Relaxed structures: Ti8Al2C3N3

The amount of Ga in Ti8Al2C3N3 was varied, by putting it in place of one Al atom in cells of 64 and 32 atoms. In each cell the atoms and the lattice relaxed.

Ti8Al2C3N3 (P-3m1), relaxed in r2SCAN+SOC:
{"group": "P-3m1", "cell": {"a": 3.031, "c": 23.435}, "sites": [["Al", "2d", "1/3", "2/3", 0.2527], ["C", "1a", 0, 0, 0], ["C", "2d", "1/3", "2/3", 0.8909], ["N", "1b", 0, 0, 0.5], ["N", "2d", "1/3", "2/3", 0.6041], ["Ti", "2c", 0, 0, 0.155], ["Ti", "2c", 0, 0, 0.3481], ["Ti", "2d", "1/3", "2/3", 0.0515], ["Ti", "2d", "1/3", "2/3", 0.447]]}

Ga substituting for Al in Ti8Al2C3N3 (P-3m1), 12.5% Ga, relaxed in r2SCAN:
{"group": "P3m1", "cell": {"a": 6.066, "c": 23.382}, "sites": [["Al", "1c", "2/3", "1/3", 0.7473], ["Al", "3d", 0.0008, 0.5004, 0.2526], ["Al", "3d", 0.1666, 0.3333, 0.7473], ["C", "1a", 0, 0, 0.8911], ["C", "1b", "1/3", "2/3", 0.0004], ["C", "1c", "2/3", "1/3", 0.1097], ["C", "3d", 0.1665, 0.333, 0.1098], ["C", "3d", 0.3333, 0.1667, 0.0004], ["C", "3d", 0.5, 0, 0.8911], ["Ga", "1a", 0, 0, 0.2526], ["N", "1a", 0, 0, 0.6039], ["N", "1b", "1/3", "2/3", 0.4996], ["N", "1c", "2/3", "1/3", 0.3952], ["N", "3d", 0, 0.5, 0.6039], ["N", "3d", 0.1666, 0.3331, 0.3953], ["N", "3d", 0.3334, 0.1667, 0.4996], ["Ti", "1a", 0, 0, 0.0521], ["Ti", "1a", 0, 0, 0.4465], ["Ti", "1b", "1/3", "2/3", 0.1553], ["Ti", "1b", "1/3", "2/3", 0.3479], ["Ti", "1b", "1/3", "2/3", 0.6517], ["Ti", "1b", "1/3", "2/3", 0.8451], ["Ti", "1c", "2/3", "1/3", 0.5527], ["Ti", "1c", "2/3", "1/3", 0.9487], ["Ti", "3d", 0, 0.5, 0.4466], ["Ti", "3d", 0.1667, 0.3333, 0.9488], ["Ti", "3d", 0.1667, 0.3334, 0.5526], ["Ti", "3d", 0.333, 0.1665, 0.3474], ["Ti", "3d", 0.3333, 0.1666, 0.8451], ["Ti", "3d", 0.3334, 0.1667, 0.6517], ["Ti", "3d", 0.3335, 0.1667, 0.1558], ["Ti", "3d", 0.5002, 0.0004, 0.052]]}

Ga substituting for Al in Ti8Al2C3N3 (P-3m1), 12.5% Ga, relaxed in PBEsol:
{"group": "P3m1", "cell": {"a": 6.029, "c": 23.217}, "sites": [["Al", "1c", "2/3", "1/3", 0.7475], ["Al", "3d", 0.0011, 0.5005, 0.2524], ["Al", "3d", 0.1666, 0.3333, 0.7475], ["C", "1a", 0, 0, 0.8915], ["C", "1b", "1/3", "2/3", 0.0004], ["C", "1c", "2/3", "1/3", 0.1093], ["C", "3d", 0.1665, 0.333, 0.1094], ["C", "3d", 0.3333, 0.1667, 0.0004], ["C", "3d", 0.5, 0, 0.8915], ["Ga", "1a", 0, 0, 0.2524], ["N", "1a", 0, 0, 0.6041], ["N", "1b", "1/3", "2/3", 0.4996], ["N", "1c", "2/3", "1/3", 0.395], ["N", "3d", 0, 0.5, 0.6041], ["N", "3d", 0.1666, 0.3331, 0.3951], ["N", "3d", 0.3334, 0.1667, 0.4996], ["Ti", "1a", 0, 0, 0.0521], ["Ti", "1a", 0, 0, 0.4466], ["Ti", "1b", "1/3", "2/3", 0.155], ["Ti", "1b", "1/3", "2/3", 0.3483], ["Ti", "1b", "1/3", "2/3", 0.6513], ["Ti", "1b", "1/3", "2/3", 0.8453], ["Ti", "1c", "2/3", "1/3", 0.5526], ["Ti", "1c", "2/3", "1/3", 0.9488], ["Ti", "3d", 0, 0.5, 0.4466], ["Ti", "3d", 0.1667, 0.3333, 0.9488], ["Ti", "3d", 0.1667, 0.3334, 0.5526], ["Ti", "3d", 0.3329, 0.1664, 0.3478], ["Ti", "3d", 0.3333, 0.1666, 0.1556], ["Ti", "3d", 0.3333, 0.1666, 0.8453], ["Ti", "3d", 0.3334, 0.1667, 0.6513], ["Ti", "3d", 0.5002, 0.0004, 0.052]]}

Ga substituting for Al in Ti8Al2C3N3 (P-3m1), 12.5% Ga, relaxed in r2SCAN+SOC:
{"group": "P3m1", "cell": {"a": 6.065, "c": 23.388}, "sites": [["Al", "1c", "2/3", "1/3", 0.7474], ["Al", "3d", 0.0008, 0.5004, 0.2526], ["Al", "3d", 0.1666, 0.3333, 0.7474], ["C", "1a", 0, 0, 0.8911], ["C", "1b", "1/3", "2/3", 0.0004], ["C", "1c", "2/3", "1/3", 0.1097], ["C", "3d", 0.1665, 0.333, 0.1097], ["C", "3d", 0.3333, 0.1667, 0.0004], ["C", "3d", 0.5, 0, 0.8911], ["Ga", "1a", 0, 0, 0.2525], ["N", "1a", 0, 0, 0.6039], ["N", "1b", "1/3", "2/3", 0.4996], ["N", "1c", "2/3", "1/3", 0.3952], ["N", "3d", 0, 0.5, 0.6039], ["N", "3d", 0.1666, 0.3331, 0.3953], ["N", "3d", 0.3334, 0.1667, 0.4996], ["Ti", "1a", 0, 0, 0.0521], ["Ti", "1a", 0, 0, 0.4464], ["Ti", "1b", "1/3", "2/3", 0.1552], ["Ti", "1b", "1/3", "2/3", 0.3479], ["Ti", "1b", "1/3", "2/3", 0.6517], ["Ti", "1b", "1/3", "2/3", 0.8451], ["Ti", "1c", "2/3", "1/3", 0.5527], ["Ti", "1c", "2/3", "1/3", 0.9487], ["Ti", "3d", 0.1667, 0.3333, 0.9488], ["Ti", "3d", 0.1667, 0.3334, 0.5527], ["Ti", "3d", 0.333, 0.1665, 0.3474], ["Ti", "3d", 0.3333, 0.1666, 0.8451], ["Ti", "3d", 0.3334, 0.1667, 0.6517], ["Ti", "3d", 0.3334, 0.1667, 0.1558], ["Ti", "3d", 0.5, 0, 0.4465], ["Ti", "3d", 0.5002, 0.0004, 0.052]]}

Ga substituting for Al in Ti8Al2C3N3 (P-3m1), 12.5% Ga, relaxed in HSE06 (doubtful: differences from other cells or methods may come from unequal k-meshes, smearings or other settings):
{"group": "P3m1", "cell": {"a": 6.039, "c": 23.245}, "sites": [["Al", "1c", "2/3", "1/3", 0.7471], ["Al", "3d", 0.0005, 0.5003, 0.2529], ["Al", "3d", 0.1666, 0.3332, 0.7471], ["C", "1a", 0, 0, 0.8911], ["C", "1b", "1/3", "2/3", 0.0003], ["C", "1c", "2/3", "1/3", 0.1096], ["C", "3d", 0.1665, 0.333, 0.1097], ["C", "3d", 0.3333, 0.1667, 0.0003], ["C", "3d", 0.5, 0, 0.891], ["Ga", "1a", 0, 0, 0.2528], ["N", "1a", 0, 0, 0.6038], ["N", "1b", "1/3", "2/3", 0.4997], ["N", "1c", "2/3", "1/3", 0.3954], ["N", "3d", 0, 0.5, 0.6038], ["N", "3d", 0.1666, 0.3333, 0.3955], ["N", "3d", 0.3333, 0.1667, 0.4997], ["Ti", "1a", 0, 0, 0.052], ["Ti", "1a", 0, 0, 0.4465], ["Ti", "1b", "1/3", "2/3", 0.1551], ["Ti", "1b", "1/3", "2/3", 0.3484], ["Ti", "1b", "1/3", "2/3", 0.6513], ["Ti", "1b", "1/3", "2/3", 0.8451], ["Ti", "1c", "2/3", "1/3", 0.5528], ["Ti", "1c", "2/3", "1/3", 0.9487], ["Ti", "3d", 0.0001, 0.5, 0.4466], ["Ti", "3d", 0.1667, 0.3333, 0.9488], ["Ti", "3d", 0.1667, 0.3334, 0.5528], ["Ti", "3d", 0.333, 0.1665, 0.348], ["Ti", "3d", 0.3332, 0.1666, 0.8451], ["Ti", "3d", 0.3334, 0.1667, 0.6513], ["Ti", "3d", 0.3337, 0.1668, 0.1556], ["Ti", "3d", 0.5002, 0.0004, 0.0518]]}

Ga substituting for Al in Ti8Al2C3N3 (P-3m1), 25% Ga, relaxed in r2SCAN:
32
Lattice="3.0338 0 0 -1.5169 2.6273 0 0 0 46.6838" pbc="T T T"
C 0 0 0.062
Ti 0 1.752 1.267
C 1.517 0.876 2.62
Ti 0 0 3.687
Ga 0 1.752 5.894
Ti 0 0 8.056
N 1.517 0.876 9.166
Ti 0 1.752 10.37
N 0 0 11.608
Ti 1.517 0.876 12.848
N 0 1.752 14.048
Ti 0 0 15.164
Al 1.517 0.876 17.402
Ti 0 0 19.69
C 0 1.752 20.766
Ti 1.517 0.876 22.115
C 0 0 23.322
Ti 0 1.752 24.529
C 1.517 0.876 25.878
Ti 0 0 26.954
Al 0 1.752 29.242
Ti 0 0 31.479
N 1.517 0.876 32.596
Ti 0 1.752 33.796
N 0 0 35.034
Ti 1.517 0.876 36.273
N 0 1.752 37.473
Ti 0 0 38.589
Al 1.517 0.876 40.826
Ti 0 0 43.114
C 0 1.752 44.19
Ti 1.517 0.876 45.539

Ga substituting for Al in Ti8Al2C3N3 (P-3m1), 25% Ga, relaxed in PBEsol:
32
Lattice="3.0149 0 0 -1.5074 2.611 0 0 0 46.3552" pbc="T T T"
C 0 0 0.06
Ti 0 1.741 1.258
C 1.507 0.87 2.591
Ti 0 0 3.657
Ga 0 1.741 5.848
Ti 0 0 8.007
N 1.507 0.87 9.099
Ti 0 1.741 10.299
N 0 0 11.527
Ti 1.507 0.87 12.757
N 0 1.741 13.955
Ti 0 0 15.05
Al 1.507 0.87 17.285
Ti 0 0 19.557
C 0 1.741 20.629
Ti 1.507 0.87 21.96
C 0 0 23.158
Ti 0 1.741 24.355
C 1.507 0.87 25.687
Ti 0 0 26.758
Al 0 1.741 29.032
Ti 0 0 31.266
N 1.507 0.87 32.361
Ti 0 1.741 33.559
N 0 0 34.787
Ti 1.507 0.87 36.016
N 0 1.741 37.214
Ti 0 0 38.309
Al 1.507 0.87 40.543
Ti 0 0 42.815
C 0 1.741 43.887
Ti 1.507 0.87 45.218

Ga substituting for Al in Ti8Al2C3N3 (P-3m1), 25% Ga, relaxed in r2SCAN+SOC:
32
Lattice="3.0332 0 0 -1.5166 2.6268 0 0 0 46.6962" pbc="T T T"
C 0 0 0.062
Ti 0 1.751 1.268
C 1.517 0.876 2.621
Ti 0 0 3.689
Ga 0 1.751 5.894
Ti 0 0 8.058
N 1.517 0.876 9.169
Ti 0 1.751 10.371
N 0 0 11.612
Ti 1.517 0.876 12.853
N 0 1.751 14.051
Ti 0 0 15.169
Al 1.517 0.876 17.407
Ti 0 0 19.696
C 0 1.751 20.772
Ti 1.517 0.876 22.121
C 0 0 23.328
Ti 0 1.751 24.535
C 1.517 0.876 25.884
Ti 0 0 26.96
Al 0 1.751 29.249
Ti 0 0 31.487
N 1.517 0.876 32.604
Ti 0 1.751 33.803
N 0 0 35.044
Ti 1.517 0.876 36.284
N 0 1.751 37.483
Ti 0 0 38.601
Al 1.517 0.876 40.838
Ti 0 0 43.127
C 0 1.751 44.203
Ti 1.517 0.876 45.551

Ga substituting for Al in Ti8Al2C3N3 (P-3m1), 25% Ga, relaxed in HSE06:
32
Lattice="3.0176 0 0 -1.5088 2.6133 0 0 0 46.5078" pbc="T T T"
C 0 0 0.049
Ti 0 1.742 1.245
C 1.509 0.871 2.594
Ti 0 0 3.651
Ga 0 1.742 5.873
Ti 0 0 8.044
N 1.509 0.871 9.147
Ti 0 1.742 10.342
N 0 0 11.576
Ti 1.509 0.871 12.81
N 0 1.742 14.002
Ti 0 0 15.112
Al 1.509 0.871 17.343
Ti 0 0 19.63
C 0 1.742 20.697
Ti 1.509 0.871 22.041
C 0 0 23.239
Ti 0 1.742 24.436
C 1.509 0.871 25.781
Ti 0 0 26.847
Al 0 1.742 29.135
Ti 0 0 31.366
N 1.509 0.871 32.475
Ti 0 1.742 33.666
N 0 0 34.899
Ti 1.509 0.871 36.132
N 0 1.742 37.323
Ti 0 0 38.431
Al 1.509 0.871 40.663
Ti 0 0 42.948
C 0 1.742 44.016
Ti 1.509 0.871 45.358
